Relaxed structures: Ti8CN3

In Ti8CN3, one N atom in 6 (site 1 of 2) was replaced by B, O or S. All runs used one cell of 24 atoms, in which the atoms and the lattice relaxed.

Ti8CN3 (P-4m2), relaxed in r2SCAN (VASP):
{"group": "P-4m2", "cell": {"a": 4.158, "c": 8.892}, "sites": [["C", "1a", 0, 0, 0], ["N", "1c", 0.5, 0.5, 0.5], ["N", "2g", 0, 0.5, 0.7493], ["Ti", "2e", 0, 0, 0.2346], ["Ti", "2f", 0.5, 0.5, 0.2691], ["Ti", "2g", 0, 0.5, 0.5177], ["Ti", "2g", 0, 0.5, 0.9813]]}

Ti8CN3 (P-4m2), relaxed in PBEsol (VASP):
{"group": "P-4m2", "cell": {"a": 4.132, "c": 8.797}, "sites": [["C", "1a", 0, 0, 0], ["N", "1c", 0.5, 0.5, 0.5], ["N", "2g", 0, 0.5, 0.7496], ["Ti", "2e", 0, 0, 0.2351], ["Ti", "2f", 0.5, 0.5, 0.2691], ["Ti", "2g", 0, 0.5, 0.5179], ["Ti", "2g", 0, 0.5, 0.9814]]}

B substituting for N (site 1 of 2) in Ti8CN3 (P-4m2), 1 in 6, relaxed in r2SCAN (VASP):
24
Lattice="-4.1928 4.1903 0 -4.1928 -4.1903 0 4.1928 0 8.9027" pbc="T T T"
Ti -4.193 -2.095 0.073
Ti -4.193 2.095 0.14
Ti -4.193 0.036 2.095
Ti 0 -0.036 2.095
B -4.193 -2.095 2.227
N -4.193 2.095 2.231
Ti -2.064 -2.095 2.4
Ti -2.129 2.095 2.4
Ti -4.193 2.095 4.314
Ti -4.193 -2.095 4.365
N -2.089 -2.095 4.461
N -2.104 2.095 4.461
Ti -2.096 0 4.609
Ti 2.096 0 4.609
Ti -2.065 -2.095 6.52
Ti -2.128 2.095 6.52
N -2.096 0 6.671
N 2.096 0 6.671
Ti -4.193 -0.03 6.805
Ti 0 0.03 6.805
Ti -2.096 0 8.737
Ti 2.096 0 8.737
C 0 0.007 8.895
C 0 4.183 8.895

B substituting for N (site 1 of 2) in Ti8CN3 (P-4m2), 1 in 6, relaxed in PBEsol (VASP):
24
Lattice="-4.1659 4.1648 0 -4.1659 -4.1648 0 4.1659 0 8.799" pbc="T T T"
Ti -4.166 -2.082 0.058
Ti -4.166 2.082 0.138
Ti -4.166 0.039 2.077
Ti 0 -0.039 2.077
B -4.166 -2.082 2.196
N -4.166 2.082 2.202
Ti -2.046 -2.082 2.369
Ti -2.12 2.082 2.369
Ti -4.166 -2.082 4.323
Ti -4.166 2.082 4.264
N -2.077 -2.082 4.406
N -2.089 2.082 4.406
Ti -2.083 0 4.556
Ti 2.083 0 4.556
Ti -2.047 -2.082 6.443
Ti -2.119 2.082 6.443
N -2.083 0 6.596
N 2.083 0 6.596
Ti -4.166 -0.036 6.723
Ti 0 0.036 6.723
Ti -2.083 0 8.637
Ti 2.083 0 8.637
C 0 0.006 8.796
C 0 4.158 8.796

O substituting for N (site 1 of 2) in Ti8CN3 (P-4m2), 1 in 6, relaxed in r2SCAN (VASP):
24
Lattice="-4.1565 4.1584 0 -4.1565 -4.1584 0 4.1565 0 8.8824" pbc="T T T"
C -4.157 -4.156 0.001
C -4.157 -0.003 0.001
Ti -4.156 -2.079 0.143
Ti -4.156 2.079 0.163
Ti -4.157 0.018 2.08
Ti 0 -0.018 2.08
O -4.157 -2.079 2.224
N -4.157 2.079 2.227
Ti -2.056 -2.079 2.395
Ti -2.1 2.079 2.395
Ti -4.157 -2.079 4.311
Ti -4.157 2.079 4.291
N -2.078 -2.079 4.442
N -2.078 2.079 4.442
Ti -2.078 0 4.597
Ti 2.078 0 4.597
Ti -2.066 -2.079 6.492
Ti -2.09 2.079 6.492
N -2.078 0 6.655
N 2.078 0 6.655
Ti -4.157 -0.01 6.797
Ti 0 0.01 6.797
Ti -2.078 0 8.714
Ti 2.078 0 8.714

O substituting for N (site 1 of 2) in Ti8CN3 (P-4m2), 1 in 6, relaxed in PBEsol (VASP):
24
Lattice="-4.129 4.1307 0 -4.129 -4.1307 0 4.129 0 8.7912" pbc="T T T"
C -4.129 -4.128 0
C -4.129 -0.002 0
Ti -4.129 -2.065 0.146
Ti -4.129 2.065 0.162
Ti -4.129 0.017 2.062
Ti 0 -0.017 2.062
O -4.129 -2.065 2.199
N -4.129 2.065 2.202
Ti -2.045 -2.065 2.37
Ti -2.084 2.065 2.37
Ti -4.129 2.065 4.244
Ti -4.129 -2.065 4.261
N -2.064 -2.065 4.397
N -2.065 2.065 4.397
Ti -2.064 0 4.551
Ti 2.064 0 4.551
Ti -2.06 -2.065 6.425
Ti -2.069 2.065 6.425
N -2.065 0 6.59
N 2.064 0 6.59
Ti -4.129 -0.004 6.724
Ti 0 0.004 6.724
Ti -2.064 0 8.626
Ti 2.064 0 8.626

S substituting for N (site 1 of 2) in Ti8CN3 (P-4m2), 1 in 6, relaxed in r2SCAN (VASP):
24
Lattice="-4.228 4.2273 0 -4.228 -4.2273 0 4.228 0 8.9858" pbc="T T T"
Ti -4.228 2.114 0.124
Ti 0 -0.118 2.055
Ti -4.228 0.118 2.055
S -4.228 -2.114 2.245
N -4.228 2.114 2.247
Ti -1.991 -2.114 2.485
Ti -2.237 2.114 2.485
Ti -4.228 2.114 4.371
N -2.096 -2.114 4.531
N -2.132 2.114 4.531
Ti 0 2.114 4.528
Ti -2.114 0 4.692
Ti 2.114 0 4.692
Ti -2.03 -2.114 6.582
Ti -2.198 2.114 6.582
N -2.114 0 6.732
N 2.114 0 6.732
Ti -4.228 -0.079 6.863
Ti 0 0.079 6.863
Ti -2.114 0 8.774
Ti 2.114 0 8.774
Ti 0 -2.114 8.953
C 0 0.014 8.954
C 0 4.213 8.954

S substituting for N (site 1 of 2) in Ti8CN3 (P-4m2), 1 in 6, relaxed in PBEsol (VASP):
24
Lattice="-4.1998 4.1999 0 -4.1998 -4.1999 0 4.1998 0 8.8916" pbc="T T T"
Ti -4.2 2.1 0.126
Ti 0 -0.118 2.038
Ti -4.2 0.118 2.038
S -4.2 -2.1 2.215
N -4.2 2.1 2.222
Ti -1.979 -2.1 2.46
Ti -2.221 2.1 2.46
Ti -4.2 2.1 4.322
N -2.083 -2.1 4.485
N -2.117 2.1 4.485
Ti 0 2.1 4.473
Ti -2.1 0 4.64
Ti 2.1 0 4.64
Ti -2.033 -2.1 6.512
Ti -2.166 2.1 6.512
N -2.1 0 6.664
N 2.1 0 6.664
Ti -4.2 -0.064 6.789
Ti 0 0.064 6.789
Ti -2.1 0 8.686
Ti 2.1 0 8.686
Ti 0 -2.1 8.856
C -4.2 -0.013 8.86
C 0 0.013 8.86
